Mg3HgZn4Se8 (P3m1)

Mg3HgZn4Se8 was derived from Mg3HgZn4Te8 (P3m1; itself made from ZnTe by substitution) by replacing Te by Se.

How was it computed?
The geometry is from r2SCAN (our DFT code, 500 eV cutoff) under symmetry constraints. Single-point runs followed with the hybrid HSE06 (our DFT code).

Computing times, on virtual CPUs of a shared AMD EPYC server
Method | k-points | One run
r2SCAN (our DFT code) | 8×8×1 | 1.7 min on 1 CPU
r2SCAN+rVV10 (our DFT code) | 8×8×1 | 35 s on 4 CPUs
PBE0-1/3 (VASP) | 4×4×1 | not given
HSE06 (our DFT code) | 4×4×1 | 97 s on 2 CPUs
One run is the wall time to compute the 16-atom cell from scratch, at fixed geometry with those k-points, plus any analysis of its bands, orbitals and charges, which differs between methods. Semilocal runs correct the energies, forces and stresses of HSE06 (our DFT code) for a coarse k-mesh, and a single run's time leaves them out.

Spin-orbit coupling is left out of the properties listed below, though the crystal holds Hg. For the thermal conductivity, force constants were fitted to randomly displaced supercells, with k-meshes of their own, for the phonons' Boltzmann equation with three-phonon, four-phonon and isotope scattering. The crystal is perfect, ordered and at its 0 K volume, and conduction and scattering by electrons are left out. With r2SCAN or PBEsol, half of about 90 measured crystals came within a fifth and nine in ten within a factor of 2, not counting the softest and most anharmonic, for which no value is given. Heat that tunnels between modes is added, by Wigner's formula. A random alloy can conduct several times less than an ordered one, and tens of times less if its masses differ widely. A learned potential lacks long-range dipole forces, and is typically 10 to 25% from DFT. The HSE06 k-mesh is coarse, which can put its gap about 0.05 eV off.

What does the calculation predict?
Property | r2SCAN | HSE06
Band gap (eV) | 1.06 | 1.53
Formation energy (eV/atom) | −0.980 | n/a
Volume per atom (Å³) | 24.89 | n/a
Mean lattice thermal conductivity at 300 K (W/(m K)) | 3.34 | n/a

In r2SCAN the gap is direct; the valence edge is mainly Se p; the conduction edge is mainly Zn s, Se s and Hg s. PBE0-1/3 typically makes a semiconductor's gap 1.1 eV too wide. The hybrid PBE0-1/3 in the program VASP disagrees on the band gap, giving 2.78 eV. vdW-DF3-opt1 typically makes a semiconductor's gap 1.2 eV too narrow. VdW-DF3-opt1 in the program Quantum ESPRESSO disagrees on the band gap, giving 0.44 eV.

What is known of its stability?
At 0 K, r2SCAN finds no imaginary vibration at the zone centre.

Where are the atoms?
The crystal is trigonal (P3m1). Its primitive cell in extended XYZ format, in Å:
16
Lattice="4.1189 0 0 -2.0595 3.5671 0 0 0 27.0996" pbc="T T T"
Mg 2.059 1.189 0.086
Mg 0 0 10.028
Mg 2.059 1.189 20.475
Zn 0 0 3.452
Zn 2.059 1.189 6.679
Zn 2.059 1.189 13.382
Zn 0 0 23.843
Se 2.059 1.189 2.672
Se 0 0 5.913
Se 2.059 1.189 9.137
Se 0 0 12.614
Se 2.059 1.189 15.835
Se 0 0 19.595
Se 2.059 1.189 23.062
Se 0 0 26.297
Hg 0 0 16.952